Relaxed structures: Ti

In pure Ti, one Ti atom in 36 was replaced by Fe, Cu or Pt. All runs used one cell of 36 atoms, in which the atoms and the lattice relaxed.

Ti (P63/mmc), relaxed in HSE06:
{"group": "P6_3/mmc", "cell": {"a": 2.923, "c": 4.646}, "sites": [["Ti", "2c", "1/3", "2/3", 0.25]]}

Fe substituting for Ti in Ti (P63/mmc), 1 in 36, spin-polarized, relaxed in r2SCAN:
{"group": "P-6m2", "cell": {"a": 8.773, "c": 9.272}, "sites": [["Fe", "1a", 0, 0, 0], ["Ti", "1b", 0, 0, 0.5], ["Ti", "1c", "1/3", "2/3", 0], ["Ti", "1d", "1/3", "2/3", 0.5], ["Ti", "1e", "2/3", "1/3", 0], ["Ti", "1f", "2/3", "1/3", 0.5], ["Ti", "6l", 0.3313, 0.0036, 0], ["Ti", "6m", 0.0013, 0.3338, 0.5], ["Ti", "6n", 0.109, 0.218, 0.2477], ["Ti", "6n", 0.1111, 0.5555, 0.2483], ["Ti", "6n", 0.4458, 0.2229, 0.2516]]}

Fe substituting for Ti in Ti (P63/mmc), 1 in 36, spin-polarized, relaxed in PBEsol:
{"group": "P-6m2", "cell": {"a": 8.668, "c": 9.15}, "sites": [["Fe", "1a", 0, 0, 0], ["Ti", "1b", 0, 0, 0.5], ["Ti", "1c", "1/3", "2/3", 0], ["Ti", "1d", "1/3", "2/3", 0.5], ["Ti", "1e", "2/3", "1/3", 0], ["Ti", "1f", "2/3", "1/3", 0.5], ["Ti", "6l", 0.3313, 0.0047, 0], ["Ti", "6m", 0.0018, 0.3339, 0.5], ["Ti", "6n", 0.1083, 0.2167, 0.246], ["Ti", "6n", 0.1116, 0.5558, 0.2477], ["Ti", "6n", 0.446, 0.223, 0.2516]]}

Cu substituting for Ti in Ti (P63/mmc), 1 in 36, relaxed in r2SCAN:
{"group": "P-6m2", "cell": {"a": 8.773, "c": 9.248}, "sites": [["Cu", "1a", 0, 0, 0], ["Ti", "1b", 0, 0, 0.5], ["Ti", "1c", "1/3", "2/3", 0], ["Ti", "1d", "1/3", "2/3", 0.5], ["Ti", "1e", "2/3", "1/3", 0], ["Ti", "1f", "2/3", "1/3", 0.5], ["Ti", "6l", 0.3323, 0.0057, 0], ["Ti", "6m", 0.0018, 0.3339, 0.5], ["Ti", "6n", 0.1091, 0.2182, 0.2472], ["Ti", "6n", 0.1111, 0.5555, 0.2479], ["Ti", "6n", 0.4455, 0.2227, 0.2526]]}

Cu substituting for Ti in Ti (P63/mmc), 1 in 36, relaxed in PBEsol:
{"group": "P-6m2", "cell": {"a": 8.675, "c": 9.147}, "sites": [["Cu", "1a", 0, 0, 0], ["Ti", "1b", 0, 0, 0.5], ["Ti", "1c", "1/3", "2/3", 0], ["Ti", "1d", "1/3", "2/3", 0.5], ["Ti", "1e", "2/3", "1/3", 0], ["Ti", "1f", "2/3", "1/3", 0.5], ["Ti", "6l", 0.332, 0.0054, 0], ["Ti", "6m", 0.0019, 0.3336, 0.5], ["Ti", "6n", 0.1092, 0.2184, 0.2474], ["Ti", "6n", 0.111, 0.5555, 0.2479], ["Ti", "6n", 0.4452, 0.2226, 0.2523]]}

Cu substituting for Ti in Ti (P63/mmc), 1 in 36, relaxed in HSE06:
{"group": "P-6m2", "cell": {"a": 8.756, "c": 9.235}, "sites": [["Cu", "1a", 0, 0, 0], ["Ti", "1b", 0, 0, 0.5], ["Ti", "1c", "1/3", "2/3", 0], ["Ti", "1d", "1/3", "2/3", 0.5], ["Ti", "1e", "2/3", "1/3", 0], ["Ti", "1f", "2/3", "1/3", 0.5], ["Ti", "6l", 0.3326, 0.0056, 0], ["Ti", "6m", 0.0014, 0.334, 0.5], ["Ti", "6n", 0.1095, 0.2191, 0.248], ["Ti", "6n", 0.1108, 0.5554, 0.248], ["Ti", "6n", 0.4448, 0.2224, 0.2524]]}

Pt substituting for Ti in Ti (P63/mmc), 1 in 36, relaxed in r2SCAN:
{"group": "P-6m2", "cell": {"a": 8.769, "c": 9.287}, "sites": [["Pt", "1a", 0, 0, 0], ["Ti", "1b", 0, 0, 0.5], ["Ti", "1c", "1/3", "2/3", 0], ["Ti", "1d", "1/3", "2/3", 0.5], ["Ti", "1e", "2/3", "1/3", 0], ["Ti", "1f", "2/3", "1/3", 0.5], ["Ti", "6l", 0.3353, 0.0067, 0], ["Ti", "6m", 0.0018, 0.3341, 0.5], ["Ti", "6n", 0.1093, 0.2186, 0.249], ["Ti", "6n", 0.1117, 0.5559, 0.2481], ["Ti", "6n", 0.447, 0.2235, 0.253]]}

Pt substituting for Ti in Ti (P63/mmc), 1 in 36, relaxed in PBEsol:
{"group": "P-6m2", "cell": {"a": 8.673, "c": 9.181}, "sites": [["Pt", "1a", 0, 0, 0], ["Ti", "1b", 0, 0, 0.5], ["Ti", "1c", "1/3", "2/3", 0], ["Ti", "1d", "1/3", "2/3", 0.5], ["Ti", "1e", "2/3", "1/3", 0], ["Ti", "1f", "2/3", "1/3", 0.5], ["Ti", "6l", 0.3349, 0.0063, 0], ["Ti", "6m", 0.0018, 0.3338, 0.5], ["Ti", "6n", 0.1096, 0.2191, 0.2493], ["Ti", "6n", 0.1115, 0.5557, 0.2481], ["Ti", "6n", 0.4464, 0.2232, 0.2526]]}

Pt substituting for Ti in Ti (P63/mmc), 1 in 36, relaxed in HSE06:
{"group": "P-6m2", "cell": {"a": 8.741, "c": 9.287}, "sites": [["Pt", "1a", 0, 0, 0], ["Ti", "1b", 0, 0, 0.5], ["Ti", "1c", "1/3", "2/3", 0], ["Ti", "1d", "1/3", "2/3", 0.5], ["Ti", "1e", "2/3", "1/3", 0], ["Ti", "1f", "2/3", "1/3", 0.5], ["Ti", "6l", 0.3365, 0.0073, 0], ["Ti", "6m", 0.0016, 0.3343, 0.5], ["Ti", "6n", 0.1093, 0.2187, 0.2495], ["Ti", "6n", 0.1117, 0.5559, 0.2482], ["Ti", "6n", 0.4475, 0.2237, 0.2532]]}
